Relaxed structures: BN

Biaxial strain was applied to BN in the (0001) plane. Positive strain is tensile. The atoms and the rest of the lattice relaxed, so that the only stress is the imposed one.

BN (P-6m2), -1% biaxial strain in the (0001) plane, relaxed in LDA (ABINIT):
{"group": "P-6m2", "cell": {"a": 2.464, "c": 6.454}, "sites": [["B", "1a", 0, 0, 0], ["B", "1d", "1/3", "2/3", 0.5], ["N", "1c", "1/3", "2/3", 0], ["N", "1f", "2/3", "1/3", 0.5]]}

BN (P-6m2), -2% biaxial strain in the (0001) plane, relaxed in rev-vdW-DF2 (Quantum ESPRESSO) (doubtful):
{"group": "P-6m2", "cell": {"a": 2.462, "c": 6.515}, "sites": [["B", "1a", 0, 0, 0], ["B", "1d", "1/3", "2/3", 0.5], ["N", "1c", "1/3", "2/3", 0], ["N", "1f", "2/3", "1/3", 0.5]]}

BN (P-6m2), -2% biaxial strain in the (0001) plane, relaxed in LDA (ABINIT):
{"group": "P-6m2", "cell": {"a": 2.439, "c": 6.454}, "sites": [["B", "1a", 0, 0, 0], ["B", "1d", "1/3", "2/3", 0.5], ["N", "1c", "1/3", "2/3", 0], ["N", "1f", "2/3", "1/3", 0.5]]}

BN (P-6m2), -3% biaxial strain in the (0001) plane, relaxed in LDA (ABINIT):
{"group": "P-6m2", "cell": {"a": 2.414, "c": 6.453}, "sites": [["B", "1a", 0, 0, 0], ["B", "1d", "1/3", "2/3", 0.5], ["N", "1c", "1/3", "2/3", 0], ["N", "1f", "2/3", "1/3", 0.5]]}

BN (P-6m2), -3% biaxial strain in the (0001) plane, other dimensions held, relaxed in rev-vdW-DF2 (Quantum ESPRESSO):
{"group": "P-6m2", "cell": {"a": 2.437, "c": 6.518}, "sites": [["B", "1a", 0, 0, 0], ["B", "1d", "1/3", "2/3", 0.5], ["N", "1c", "1/3", "2/3", 0], ["N", "1f", "2/3", "1/3", 0.5]]}

BN (P-6m2), -3% biaxial strain in the (0001) plane, other dimensions held, relaxed in LDA (ABINIT):
{"group": "P-6m2", "cell": {"a": 2.414, "c": 6.454}, "sites": [["B", "1a", 0, 0, 0], ["B", "1d", "1/3", "2/3", 0.5], ["N", "1c", "1/3", "2/3", 0], ["N", "1f", "2/3", "1/3", 0.5]]}
